Computed properties of CoPdPt6Si4 (Pm)

This crystal was modelled from PdPt3Ge2 (Pmc21) by replacing 50% of the Pd by Ni in an ordered pattern, then replacing Ni by Co, then replacing Ge by Si.

Method
PBEsol: plane-wave DFT (our DFT code), gave the structure
HSE06: hybrid DFT (our DFT code), relaxed for itself
PET-OMat-S: machine-learned potential, relaxed for itself

Computing times, on virtual CPUs of a shared AMD EPYC server
Method | k-points | One run
PBEsol (our DFT code) | 7×4×5 | 84 s on 1 CPU
r2SCAN (VASP) | 7×4×5 | not given
MS-PBEl (VASP) | 7×4×5 | not given
HSE06 (our DFT code) | 7×4×5 | 2.1 min on 6 CPUs
PET-OMat-S | n/a | under 1 s on 1 CPU
One run is the wall time to compute the 12-atom cell from scratch, at fixed geometry with those k-points, plus any analysis of its bands, orbitals and charges, which differs between methods.

The properties listed below are for a state with no moment on Co. HSE06 tends to make a metal's bands too wide and its moments too large, so a GGA is often nearer to measurement. The density of states is a broadened average over interpolated bands, and can be 20% or more from the value at the Fermi level itself.

Structure
The crystal is monoclinic (Pm). Its primitive cell in extended XYZ format, in Å:
12
Lattice="3.7758 0 0 0 7.3225 0.0981 0 0.076 6.0895" pbc="T T T"
Si 0 2.638 1.252
Si 0 4.677 4.351
Si 1.888 1.025 4.438
Si 1.888 6.437 1.307
Co 0 0.614 0.043
Pd 0 6.736 3.017
Pt 0 2.394 3.721
Pt 0 4.925 0.682
Pt 1.888 1.314 1.971
Pt 1.888 6.123 5.06
Pt 1.888 3.039 5.723
Pt 1.888 4.432 2.726

Properties
Method | Formation energy (eV/atom) | Volume per atom (Å³) | Bulk modulus (GPa) | Density of states within 0.4 eV of E_F (states/eV per atom)
PBEsol | −0.638 | 14.03 | n/a | 0.35
HSE06 | −0.701 | 14.09 | n/a | 0.21
PET-OMat-S | −0.594 | 14.55 | 174 | n/a

It has no band gap in PBEsol, and the states at the Fermi level are mainly Co d and Pt d. It has none in HSE06 either.

Stability
At 0 K, PET-OMat-S finds no imaginary vibration in a supercell of 48 atoms.